Relaxed structures: TaZn2

A uniaxial stress strained TaZn2 along [001]. Positive strain is tensile. The atoms and the rest of the lattice relaxed, so that the only stress is the imposed one.

TaZn2 (Cmmm), -1.6% uniaxial strain along [001], relaxed in PBEsol (VASP):
{"group": "Cmmm", "cell": {"a": 3.785, "b": 12.13, "c": 3.903}, "sites": [["Ta", "4i", 0, 0.1646, 0], ["Zn", "2b", 0, 0.5, 0], ["Zn", "2d", 0, 0, 0.5], ["Zn", "4j", 0, 0.3321, 0.5]]}

TaZn2 (Cmmm), -0.8% uniaxial strain along [001], relaxed in PBEsol (VASP):
{"group": "Cmmm", "cell": {"a": 3.765, "b": 12.122, "c": 3.935}, "sites": [["Ta", "4i", 0, 0.1645, 0], ["Zn", "2b", 0, 0.5, 0], ["Zn", "2d", 0, 0, 0.5], ["Zn", "4j", 0, 0.3316, 0.5]]}

TaZn2 (Cmmm), +0.8% uniaxial strain along [001], relaxed in PBEsol (VASP):
{"group": "Cmmm", "cell": {"a": 3.734, "b": 12.095, "c": 3.999}, "sites": [["Ta", "4i", 0, 0.1644, 0], ["Zn", "2b", 0, 0.5, 0], ["Zn", "2d", 0, 0, 0.5], ["Zn", "4j", 0, 0.3308, 0.5]]}

TaZn2 (Cmmm), +1.6% uniaxial strain along [001], relaxed in PBEsol (VASP):
{"group": "Cmmm", "cell": {"a": 3.72, "b": 12.082, "c": 4.03}, "sites": [["Ta", "4i", 0, 0.1644, 0], ["Zn", "2b", 0, 0.5, 0], ["Zn", "2d", 0, 0, 0.5], ["Zn", "4j", 0, 0.3304, 0.5]]}

TaZn2 (Cmmm), +1.6% uniaxial strain along [001], other dimensions held, relaxed in PBEsol (VASP):
{"group": "Cmmm", "cell": {"a": 3.749, "b": 12.109, "c": 4.03}, "sites": [["Ta", "4i", 0, 0.1645, 0], ["Zn", "2b", 0, 0.5, 0], ["Zn", "2d", 0, 0, 0.5], ["Zn", "4j", 0, 0.3303, 0.5]]}
